NaCu3ZrSe2S2 (Cmm2)

This crystal was derived from NaAg3ZrSe4 (P-43m) by replacing 50% of the Se by S in an ordered pattern, then replacing Ag by Cu.

The geometry is from r2SCAN (VASP, 520 eV cutoff) under symmetry constraints. Single-point runs followed with the hybrid HSE06 (our DFT code) and the hybrid r2SCAN0+SOC (our DFT code). Values from PBEsol (GPAW) follow a separate relaxation.

Computing times, on virtual CPUs of a shared AMD EPYC server
Method | k-points | One run
r2SCAN (VASP) | 4×4×4 | not given
PBEsol (GPAW) | 4×4×4 | not given
r2SCAN+SOC (our DFT code) | 4×4×4 | 69 s on 2 CPUs
HSE06 (our DFT code) | 3×3×3 | 73 s on 1 CPU
r2SCAN0+SOC (our DFT code) | 3×3×3 | 5.2 min on 4 CPUs
One run is the wall time to compute the 9-atom cell from scratch, at fixed geometry with those k-points, plus any analysis of its bands, orbitals and charges, which differs between methods.

The formation energy's elemental references include the S8 molecule. Optical values are for the mean permittivity over polarisations, from direct transitions, broadened by 0.1 eV or more, and lack excitons, local fields and phonons. They have a k-mesh of their own (6×6×6), which can leave them a few per cent off. For HSE06 and r2SCAN0+SOC they come from the transitions of r2SCAN, all moved by the difference between the direct gaps, which can jump by a few tenths of an eV where that gap changes its k-point or its bands. The onset of absorption is not the band gap. In tests on known crystals, it was typically 23% too low in PBEsol and 8% too low in r2SCAN, but 9% too high with the hybrid HSE06. In tests on transparent crystals, the index at 589 nm was typically 11% too high in PBEsol and 6% too high in r2SCAN, and 3 or 4% off with the hybrid HSE06. r2SCAN0 is a global hybrid on r2SCAN. r2SCAN0 typically makes a semiconductor's gap 0.7 eV too wide.

The crystal is orthorhombic (Cmm2). Its primitive cell in POSCAR format:
NaCu3ZrSe2S2
1.0
5.7823 0 0
0 5.86 0.2556
0 0.2556 5.86
Na S Se Zr Cu
1 2 2 1 3
Direct
0.0908 0 0
0.2492 0.2795 0.2795
0.2492 0.7205 0.7205
0.7341 0.7618 0.2382
0.7341 0.2382 0.7618
0.4964 0.5 0.5
0.9968 0.5 0.5
0.4747 0 0.5
0.4747 0.5 0

Na has 2 S at 2.59 and 2 Se at 2.80 Å.

At 0 K, PBEsol finds it unstable against strain.

Property | r2SCAN | HSE06 | PBEsol | r2SCAN0+SOC
Band gap (eV) | 1.76 | 2.60 | 1.32 | 3.51
Formation energy (eV/atom) | −0.872 | n/a | −0.737 | n/a
Volume per atom (Å³) | 22.02 | n/a | 21.30 | n/a
Onset of strong absorption (10 per μm), in eV | 2.80 | 3.67 | 2.51 | 4.55
Reflectance at 589 nm (%) | 25.2 | 19.1 | 27.3 | 16.3
Refractive index at 589 nm | 3.01 | 2.55 | 3.19 | 2.35

In r2SCAN the gap is indirect; the valence edge is mainly Cu d and Se p; the conduction edge is mainly Cu s and S s.